Crystal record: AgAu3O4 (P1)

AgAu3O4 was derived from AuO (C2/c) by replacing 25% of the Au by Ag in an ordered pattern, then rearranging the Ag and Au atoms into a pattern of space group P1.

How was it computed?
We optimised the atoms and lattice with plane-wave r2SCAN in VASP. For comparison we relaxed it with PBEsol (Quantum ESPRESSO).

Computing times, on virtual CPUs of a shared Intel Xeon server
Method | k-points | One run
r2SCAN (VASP) | 5×6×5 | not given
r2SCAN (GPAW) | 5×6×5 | 20 min on 8 CPUs
PBEsol (Quantum ESPRESSO) | 5×6×5 | not given
One run is the wall time to compute the 16-atom cell from scratch, at fixed geometry with those k-points, plus any analysis of its bands, orbitals and charges, which differs between methods.

The density of states is a broadened average over interpolated bands, and can be 20% or more from the value at the Fermi level itself.

What does the calculation predict?
Formation energy (eV/atom): r2SCAN gives −0.164, PBEsol gives −0.078
Volume per atom (Å³): r2SCAN gives 15.73, PBEsol gives 15.62
Density of states within 0.4 eV of E_F (states/eV per atom): r2SCAN gives 0.22, PBEsol gives 0.26

It has no band gap in r2SCAN, and the states at the Fermi level are mainly O p, Au d and Ag d. In GPAW, r2SCAN gives a formation energy of −0.055 eV/atom.

What is known of its stability?
At 0 K, the machine-learned potential SevenNet-0 finds no imaginary vibration in a supercell of 64 atoms. In r2SCAN another ordering, of space group P-1, lies 2 meV/atom lower.

Where are the atoms?
The crystal is triclinic (P1). Its primitive cell in POSCAR format:
AgAu3O4
1.0
6.6238 1.9851 -0.0018
-2.332 -3.719 5.1323
2.1696 -3.7016 -5.1879
O Au Ag
8 6 2
Direct
0.3209 0.1047 0.9727
0.3188 0.5881 0.4596
0.6763 0.4208 0.5308
0.6541 0.9072 0.0335
0.6629 0.0514 0.6812
0.6623 0.5651 0.177
0.3177 0.44 0.8109
0.3262 0.9527 0.3217
0.9906 0.2474 0.7468
0.9939 0.7594 0.2514
0.9946 0.5008 0.4925
0.4883 0.753 0.2477
0.499 0.2585 0.2486
0.4861 0.7477 0.7486
0.991 0.0089 0.0091
0.4984 0.2539 0.7499